Crystal record: Ru2NiSi6 (Immm)

This crystal was modelled from Co2NiSi6 (Immm; itself made from CoSi2 by substitution) by replacing Co by Ru.

How was it computed?
PBE: plane-wave DFT, gave the structure
MACE-MPA-0: machine-learned potential, relaxed for itself

Computing times, on virtual CPUs of a shared Intel Xeon (Granite Rapids) server
Method | k-points | One run
PBE | 8×8×8 | 1.8 min on 1 CPU
r2SCAN | 8×8×8 | 3.1 min on 1 CPU
MACE-MPA-0 | n/a | under 1 s on 1 CPU
One run is the wall time to compute the 9-atom cell from scratch, at fixed geometry with those k-points, plus any analysis of its bands, orbitals and charges, which differs between methods.

The density of states is a broadened average over interpolated bands, and can be 20% or more from the value at the Fermi level itself. The properties listed below are for a state with no moment on Ni.

Where are the atoms?
The crystal is orthorhombic, Immm (No. 71), with a = 3.851 Å, b = 6.029 Å, c = 11.139 Å. Its sites are Si 8l (0, 0.237, 0.1691), 4h (1/2, 0.209, 0); Ru 4i (0, 0, 0.3528); Ni 2a (0, 0, 0).

What is known of its stability?
At 0 K, MACE-MPA-0 finds it unstable, with imaginary vibration in a supercell of 72 atoms (down to 77i cm⁻¹).

What does the calculation predict?
Method | Formation energy (eV/atom) | Volume per atom (Å³) | Bulk modulus (GPa) | Density of states at E_F (states/eV per atom)
PBE | −0.359 | 14.37 | n/a | 0.36
MACE-MPA-0 | −0.373 | 14.38 | 174 | n/a

It has no band gap in PBE, and the states at the Fermi level are mainly Si p and Ru d.